Computed properties of LiKHgTe (F-43m)

This crystal was built from CsKHgTe (F-43m) by replacing Cs by Li.

We optimised the atoms and lattice with plane-wave HSE06 in VASP, keeping the symmetry. We then ran mBJ (VASP) on the result. For comparison we relaxed it with r2SCAN (VASP) and the machine-learned potential PET-OMat-S.

Computing times, on virtual CPUs of a shared Intel Xeon server
Method | k-points | One run
HSE06 (VASP) | 4×4×4 | 4.4 min on 2 CPUs
r2SCAN (VASP) | 6×6×6 | 72 s on 1 CPU
mBJ (VASP) | 6×6×6 | 64 s on 1 CPU
MS-B86bl (VASP) | 6×6×6 | 61 s on 1 CPU
DSH (VASP) | 4×4×4 | 3.7 min on 2 CPUs
PET-OMat-S | n/a | under 1 s on 1 CPU
One run is the wall time to compute the 4-atom cell from scratch, at fixed geometry with those k-points, plus any analysis of its bands, orbitals and charges, which differs between methods. One run of DSH (VASP) leaves out the run for its permittivity. Semilocal runs correct the energies, forces and stresses of HSE06 (VASP) for a coarse k-mesh, and a single run's time leaves them out.

A machine-learned potential finds that this structure, once disturbed, distorts and gains at least 93 meV per atom. Spin-orbit coupling is left out of the properties listed below, though the crystal holds Hg and Te.

The crystal is cubic, F-43m (No. 216), with a = 7.828 Å. Its sites are K 4b (0, 0, 1/2); Te 4d (1/4, 1/4, 3/4); Li 4a (0, 0, 0); Hg 4c (1/4, 1/4, 1/4).

At 0 K, PBEsol in the program VASP finds it unstable against strain.

Property | HSE06 | r2SCAN | PET-OMat-S | mBJ
Band gap (eV) | 1.70 | 1.66 | n/a | 1.96
Formation energy (eV/atom) | −0.683 | −0.744 | −0.633 | n/a
Volume per atom (Å³) | 29.99 | 29.60 | 30.25 | n/a
Harmonic-mean electron mass (m_e) | n/a | 0.324 | n/a | 0.360
Harmonic-mean hole mass (m_e) | n/a | 0.41 | n/a | 0.44
Highest TO phonon at Γ (cm⁻¹) | n/a | n/a | 145 | n/a

In HSE06 the gap is direct; the valence edge is mainly Te p and Hg s; the conduction edge is mainly Hg p and Te s. Local-orbital AM05 in the program SIESTA disagrees on the band gap, giving 1.05 eV. PBEsol in the program VASP disagrees on the band gap, giving 1.15 eV.